Tetragonal YSc3Zn4 from first principles

This crystal was built from YSc3Pd4 (P4/mmm) by replacing Pd by Zn.

Method
Structure relaxed by r2SCAN in our DFT code. Relaxed separately: PBEsol (our DFT code).

Computing times, on virtual CPUs of a shared AMD EPYC server
Method | k-points | One run
r2SCAN (our DFT code) | 8×8×5 | 38 s on 1 CPU
PBEsol (our DFT code) | 8×8×5 | 27 s on 1 CPU
MS-B86bl (VASP) | 8×8×5 | not given
r2SCAN+rVV10 (VASP) | 8×8×5 | not given
HSE06 (our DFT code) | 7×7×4 | 39 s on 4 CPUs
One run is the wall time to compute the 8-atom cell from scratch, at fixed geometry with those k-points, plus any analysis of its bands, orbitals and charges, which differs between methods.

The resistivity is only the part that phonons cause in a perfect, ordered crystal, by the Boltzmann equation with harmonic phonons and no thermal expansion. In tests, half of 74 compounds measured 1.1 to 2 times r2SCAN's value, or 1.2 to 2.1 times PBEsol's, in part from their defects. A quarter measured more, carbides often several times as much, and a few about a third less than was computed. With a mean free path under about 3 nm a real metal's resistivity begins to saturate. That is left out, and may be why PBEsol puts titanium's and vanadium's about 25% high. Vanadium's is 60% high in r2SCAN, which makes its coupling too strong. The mean over directions is the inverse of the mean conductivity, and is near a polycrystal's value.

Structure
Tetragonal, P4/mmm (No. 123), with a = 4.791 Å, c = 6.804 Å
Sc 1b (0, 0, 1/2), 1c (1/2, 1/2, 0), 1d (1/2, 1/2, 1/2)
Y 1a (0, 0, 0)
Zn 4i (0, 1/2, 0.267)

Properties
Method | Formation energy (eV/atom) | Volume per atom (Å³) | Resistivity from phonons at 300 K (mean over directions), in μΩ cm | Bulk modulus (GPa)
r2SCAN | −0.404 | 19.52 | 34.1 | n/a
PBEsol | −0.363 | 18.96 | 46.6 | 79

It has no band gap in r2SCAN, and the states at the Fermi level are mainly Sc d. It has none in HSE06 either.

Stability
At 0 K, r2SCAN finds no imaginary vibration in a supercell of 144 atoms.